Relaxed structures: MnAlGe

A uniaxial stress strained MnAlGe along [001]. Positive strain is tensile. The atoms and the rest of the lattice relaxed, so that the only stress is the imposed one.

MnAlGe (P4/nmm), -1% uniaxial strain along [001], spin-polarized, relaxed in PBEsol (VASP):
{"group": "P4/nmm", "origin": 2, "cell": {"a": 3.858, "c": 5.77}, "sites": [["Al", "2c", 0.25, 0.25, 0.7072], ["Ge", "2c", 0.25, 0.25, 0.2734], ["Mn", "2a", 0.25, 0.75, 0]]}

MnAlGe (P4/nmm), -2% uniaxial strain along [001], spin-polarized, relaxed in PBEsol (VASP):
{"group": "P4/nmm", "origin": 2, "cell": {"a": 3.869, "c": 5.712}, "sites": [["Al", "2c", 0.25, 0.25, 0.7082], ["Ge", "2c", 0.25, 0.25, 0.2729], ["Mn", "2a", 0.25, 0.75, 0]]}

MnAlGe (P4/nmm), -3% uniaxial strain along [001], spin-polarized, relaxed in PBEsol (VASP):
{"group": "P4/nmm", "origin": 2, "cell": {"a": 3.88, "c": 5.654}, "sites": [["Al", "2c", 0.25, 0.25, 0.7092], ["Ge", "2c", 0.25, 0.25, 0.2723], ["Mn", "2a", 0.25, 0.75, 0]]}

MnAlGe (P4/nmm), -3% uniaxial strain along [001], other dimensions held, spin-polarized, relaxed in PBEsol (VASP):
{"group": "P4/nmm", "origin": 2, "cell": {"a": 3.848, "c": 5.654}, "sites": [["Al", "2c", 0.25, 0.25, 0.7083], ["Ge", "2c", 0.25, 0.25, 0.2732], ["Mn", "2a", 0.25, 0.75, 0]]}
